Relaxed structures: CdZn2S3

In CdZn2S3, every S atom was replaced by O, Se or Te. Each began in the structure of CdZn2S3, and the atoms and the lattice relaxed within its symmetry.

CdZn2S3 (P63mc), relaxed in PBEsol:
{"group": "P6_3mc", "cell": {"a": 3.878, "c": 19.298}, "sites": [["Cd", "2b", "1/3", "2/3", 0.6695], ["S", "2b", "1/3", "2/3", 0.1154], ["S", "2b", "1/3", "2/3", 0.4579], ["S", "2b", "1/3", "2/3", 0.7993], ["Zn", "2b", "1/3", "2/3", 0.3375], ["Zn", "2b", "1/3", "2/3", 0.9955]]}

CdZn2Se3 (P63mc), relaxed in PBEsol:
{"group": "P6_3mc", "cell": {"a": 4.07, "c": 20.236}, "sites": [["Cd", "2b", "1/3", "2/3", 0.6693], ["Se", "2b", "1/3", "2/3", 0.1162], ["Se", "2b", "1/3", "2/3", 0.4579], ["Se", "2b", "1/3", "2/3", 0.7987], ["Zn", "2b", "1/3", "2/3", 0.337], ["Zn", "2b", "1/3", "2/3", 0.9958]]}

CdZn2Se3 (P63mc), held on the lattice of CdZn2S3, relaxed in PBEsol:
{"group": "P6_3mc", "cell": {"a": 3.878, "c": 19.298}, "sites": [["Cd", "2b", "1/3", "2/3", 0.671], ["Se", "2b", "1/3", "2/3", 0.1149], ["Se", "2b", "1/3", "2/3", 0.4579], ["Se", "2b", "1/3", "2/3", 0.7997], ["Zn", "2b", "1/3", "2/3", 0.3368], ["Zn", "2b", "1/3", "2/3", 0.9946]]}
